Computed properties of WTa3Se8 (P-6m2)

WTa3Se8 was built from WMo3Se8 (P3m1) by replacing Mo by Ta.

How was it computed?
r2SCAN+D3(BJ): meta-GGA DFT (VASP), gave the structure
HSE06+D3(BJ): hybrid DFT (VASP), at the r2SCAN+D3(BJ) geometry
rev-vdW-DF2: plane-wave DFT (VASP), relaxed for itself
LDA: plane-wave DFT (GPAW), relaxed for itself

Computing times, on virtual CPUs of a shared AMD EPYC server
Method | k-points | One run
r2SCAN+D3(BJ) (VASP) | 10×10×1 | not given
r2SCAN+D3(BJ) (GPAW) | 10×10×1 | 2.7 min on 8 CPUs
rev-vdW-DF2 (VASP) | 10×10×1 | not given
LDA (GPAW) | 10×10×1 | 3.6 min on 2 CPUs
LAK (VASP) | 10×10×1 | not given
HSE06+D3(BJ) (VASP) | 10×10×1 | not given
One run is the wall time to compute the 12-atom cell from scratch, at fixed geometry with those k-points, plus any analysis of its bands, orbitals and charges, which differs between methods. HSE06+D3(BJ) (VASP) takes its exact exchange from every second k-point along each axis.

HSE06+D3(BJ) tends to make a metal's bands too wide and its moments too large, so a GGA is often nearer to measurement. The density of states is a broadened average over interpolated bands, and can be 20% or more from the value at the Fermi level itself.

What does the calculation predict?
Property | r2SCAN+D3(BJ) | HSE06+D3(BJ) | rev-vdW-DF2 | LDA
Formation energy (eV/atom) | −0.835 | n/a | −0.734 | −0.775
Volume per atom (Å³) | 21.81 | n/a | 21.79 | 20.52
Density of states within 0.4 eV of E_F (states/eV per atom) | 0.50 | 0.39 | 0.53 | 0.53

It has no band gap in r2SCAN+D3(BJ), and the states at the Fermi level are mainly Ta d. It has none in HSE06+D3(BJ) either. VdW-DF2 in the program VASP disagrees on the volume per atom, giving 24.76 Å³.

Where are the atoms?
The crystal is hexagonal (P-6m2). Its primitive cell in fractional coordinates:
a, b, c = 3.412, 3.412, 25.955 Å; α, β, γ = 90°, 90°, 120°
Se 0 0 0.1832
Se 0 0 0.3122
Se 0 0 0.6846
Se 0 0 0.8135
Se 0.3333 0.6667 0.061
Se 0.3333 0.6667 0.4339
Se 0.3333 0.6667 0.5629
Se 0.3333 0.6667 0.9357
Ta 0 0 0.4984
Ta 0.3333 0.6667 0.2477
Ta 0.3333 0.6667 0.749
W 0 0 0.9984